Crystal record: Ti2WCr2B5 (R-3m)

The starting structure is that of WTi4C5 (R-3m), with the Ti on one of its sites replaced by Cr, and C replaced by B.

Method
VASP relaxed the atoms and the lattice in PBE, with PBE PAW potentials (B, Ti_pv, Cr_pv, W_sv), a 520 eV cutoff, Gaussian smearing of 0.1 eV and 10×10×10 k-points along the computed cell's own vectors. The spins are collinear and spin–orbit coupling is left out, so no moment has an orbital part. An atom's moment is the part within a sphere round it, so the atoms' moments needn't add up to the cell's. In a test, a search of spin orders like the one below ended with antiparallel spins for three in four known antiferromagnets, and with parallel ones for seven in eight ferromagnets.

Computing times, on virtual CPUs of a shared Intel Xeon server
Method | k-points | Work | Runs | Total CPU time
PBE (VASP) | 10×10×10 | 1 cell of 10 atoms, relaxed | 7 | 15 h
A total includes any relaxation, mostly from another method's geometry, and further runs for band edges, spin states, other properties or references, whose cells and meshes can differ.

The PBE formation energy is against the pure elements, each relaxed by the same method, and has no fitted corrections. In a test on known compounds, such values lay typically 0.05 eV per atom from measured enthalpies, and over 0.18 in one case of ten. It doesn't show whether the crystal is stable against other compounds.

Results
Net spin moment of the 10-atom cell: PBE gives 0.16 μB
Formation energy: PBE gives −0.293 eV/atom
Volume: PBE gives 10.34 Å³ per atom

In PBE the state given has no atom with a moment of 0.1 μB or more, and no gap or one of under 0.1 eV. Its spins started with sizes of 3 μB on Cr. The crystal was first relaxed from a start with parallel spins, and two other patterns of signs were then tried at that geometry. The first state is the one given. The nearest other had no atom with a moment of 0.1 μB or more, with a net moment of 0.00 μB for this cell, and lay within 1 meV per atom of Cr of it, above or below. So small a difference leaves the true order open. The relaxation kept the symmetry of the atoms and their starting spins. Any distortions of under 0.02 Å were then averaged out.

Structure
The crystal is trigonal (R-3m). Its 10-atom cell in extended XYZ format, in Å:
10
Lattice="1.542 2.6708 0 -1.542 2.6708 0 0 -1.7805 12.5595" pbc="T T T"
B 0 1.781 2.275
B 0 1.781 10.284
B 0 0 0
B 0 3.561 4.966
B 0 0 7.594
Ti 0 3.561 8.913
Ti 0 0 3.647
Cr 0 0 11.427
Cr 0 3.561 1.133
W 0 1.781 6.28

Spin moments in μB, in the same order of atoms:
PBE: 0.00 0.00 −0.01 0.00 0.00 0.00 0.00 0.08 0.08 0.00